Relaxed structures: Mo2SSe3

One point defect at a time was put into Mo2SSe3: Se-on-S antisite; Mo vacancy (next to 3 S and 3 Se); H interstitial. The perfect cell has 24 atoms. Its lattice was held, and the atoms relaxed.

A neutral Se-on-S antisite in Mo2SSe3 (P3m1), 24-atom cell, relaxed in PBE+D3(BJ) (GPAW):
{"group": "P3m1", "cell": {"a": 6.485, "c": 12.542}, "sites": [["Mo", "1a", 0, 0, 0.7481], ["Mo", "1b", "1/3", "2/3", 0.2553], ["Mo", "3d", 0.0003, 0.5001, 0.7485], ["Mo", "3d", 0.3366, 0.1683, 0.2552], ["S", "3d", 0.5, 0, 0.3765], ["Se", "1a", 0, 0, 0.1219], ["Se", "1a", 0, 0, 0.3889], ["Se", "1b", "1/3", "2/3", 0.6137], ["Se", "1b", "1/3", "2/3", 0.8828], ["Se", "3d", 0.0006, 0.5003, 0.1195], ["Se", "3d", 0.333, 0.1665, 0.8826], ["Se", "3d", 0.3343, 0.1672, 0.6141]]}

A neutral Mo vacancy (next to 3 S and 3 Se) in Mo2SSe3 (P3m1), 24-atom cell, spin-polarized, relaxed in PBE+D3(BJ) (GPAW):
{"group": "P3m1", "cell": {"a": 6.485, "c": 12.542}, "sites": [["Mo", "1c", "2/3", "1/3", 0.7445], ["Mo", "3d", 0.006, 0.503, 0.2653], ["Mo", "3d", 0.1667, 0.3333, 0.7458], ["S", "1c", "2/3", "1/3", 0.3834], ["S", "3d", 0.1605, 0.3209, 0.3732], ["Se", "1a", 0, 0, 0.6116], ["Se", "1a", 0, 0, 0.8805], ["Se", "1c", "2/3", "1/3", 0.1306], ["Se", "3d", 0.0014, 0.5007, 0.6109], ["Se", "3d", 0.1707, 0.3414, 0.1221], ["Se", "3d", 0.5007, 0.0014, 0.88]]}

A neutral H interstitial in Mo2SSe3 (P3m1), 24-atom cell, relaxed in PBE+D3(BJ) (GPAW):
{"group": "P3m1", "cell": {"a": 6.485, "c": 12.542}, "sites": [["H", "1b", "1/3", "2/3", 0.7467], ["Mo", "1a", 0, 0, 0.2576], ["Mo", "1c", "2/3", "1/3", 0.7472], ["Mo", "3d", 0.1631, 0.3262, 0.7472], ["Mo", "3d", 0.5002, 0.0005, 0.2577], ["S", "1c", "2/3", "1/3", 0.3792], ["S", "3d", 0.1666, 0.3332, 0.3789], ["Se", "1a", 0, 0, 0.6086], ["Se", "1a", 0, 0, 0.8859], ["Se", "1c", "2/3", "1/3", 0.1218], ["Se", "3d", 0.1667, 0.3335, 0.1219], ["Se", "3d", 0.5016, 0.0032, 0.6105], ["Se", "3d", 0.5016, 0.0032, 0.8839]]}
